Monoclinic K2CdBr4 from first principles

The starting structure is a calculated one from the Alexandria database (agm003440356).

The geometry is from HSE06 (our DFT code, 420 eV cutoff) under symmetry constraints. Values from r2SCAN (our DFT code) and the machine-learned potential PET-OMAD-S follow a separate relaxation.

Computing times, on virtual CPUs of a shared AMD EPYC server
Method | k-points | One run
HSE06 (our DFT code) | 5×5×5 | 44 s on 4 CPUs
r2SCAN (our DFT code) | 6×6×6 | 70 s on 1 CPU
LAK (VASP) | 6×6×6 | not given
DD-r2SCANH (our DFT code) | 3×3×3 | 73 s on 1 CPU
PET-OMAD-S | n/a | under 1 s on 1 CPU
One run is the wall time to compute the 7-atom cell from scratch, at fixed geometry with those k-points, plus any analysis of its bands, orbitals and charges, which differs between methods. One run of DD-r2SCANH (our DFT code) leaves out the run for its permittivity. Semilocal runs correct the energies, forces and stresses of HSE06 (our DFT code) for a coarse k-mesh, and a single run's time leaves them out.

The formation energy's elemental references include the Br2 molecule.

data_K2CdBr4
_symmetry_space_group_name_H-M 'C2/m'
_symmetry_Int_Tables_number 12
_cell_length_a 14.393
_cell_length_b 4.271
_cell_length_c 8.739
_cell_angle_alpha 90
_cell_angle_beta 119.75
_cell_angle_gamma 90
loop_
_atom_site_label
_atom_site_fract_x
_atom_site_fract_y
_atom_site_fract_z
K1 0.3499 0 0.3121
Br1 0.0447 0 0.3371
Br2 0.6523 0 0.0766
Cd1 0 0 0

K has 7 Br at 3.33 to 3.44 Å; Cd has 6 Br at 2.69 to 2.89 Å.

Property | HSE06 | r2SCAN | PET-OMAD-S
Band gap (eV) | 3.97 | 3.40 | n/a
Formation energy (eV/atom) | −1.545 | −1.685 | −1.463
Volume per atom (Å³) | 33.32 | 31.91 | 30.76
Bulk modulus (GPa) | n/a | n/a | 16
Harmonic-mean electron mass (m_e) | n/a | 0.371 | n/a
Shear modulus (GPa) | n/a | n/a | 8

In HSE06 the gap is indirect. The hybrid DD-r2SCANH in our DFT code disagrees on the band gap, giving 5.60 eV. vdW-DF2 typically makes a semiconductor's gap 1.0 eV too narrow. VdW-DF2 in the program VASP disagrees on the band gap, giving 2.24 eV.

At 0 K, HSE06 finds no imaginary vibration at the zone centre.